Relaxed structures: CrFeNiZn

In CrFeNiZn, every Zn atom was replaced by Li, Mg or Cu. Each began in the structure of CrFeNiZn, and the atoms and the lattice relaxed within its symmetry.

CrFeNiZn (P4mm), spin-polarized, unstable to distortion according to a learned potential, relaxed in optB86b-vdW (VASP):
{"group": "P4mm", "cell": {"a": 2.898, "c": 5.904}, "sites": [["Cr", "1a", 0, 0, 0.018], ["Fe", "1a", 0, 0, 0.4874], ["Ni", "1b", 0.5, 0.5, 0.2521], ["Zn", "1b", 0.5, 0.5, 0.7425]]}

CrFeNiZn (P4mm), spin-polarized, unstable to distortion according to a learned potential, relaxed in PW91 (SIESTA):
{"group": "P4mm", "cell": {"a": 2.907, "c": 6.117}, "sites": [["Cr", "1a", 0, 0, 0.0142], ["Fe", "1a", 0, 0, 0.4847], ["Ni", "1b", 0.5, 0.5, 0.2598], ["Zn", "1b", 0.5, 0.5, 0.7412]]}

CrFeNiCu (P4mm), spin-polarized, relaxed in optB86b-vdW (VASP):
{"group": "P4mm", "cell": {"a": 2.436, "c": 7.512}, "sites": [["Cr", "1a", 0, 0, 0.0086], ["Cu", "1b", 0.5, 0.5, 0.7474], ["Fe", "1a", 0, 0, 0.4931], ["Ni", "1b", 0.5, 0.5, 0.251]]}

CrFeNiCu (P4mm), spin-polarized, relaxed in PW91 (SIESTA):
{"group": "P4mm", "cell": {"a": 2.472, "c": 7.519}, "sites": [["Cr", "1a", 0, 0, 0.0088], ["Cu", "1b", 0.5, 0.5, 0.7488], ["Fe", "1a", 0, 0, 0.4925], ["Ni", "1b", 0.5, 0.5, 0.2499]]}
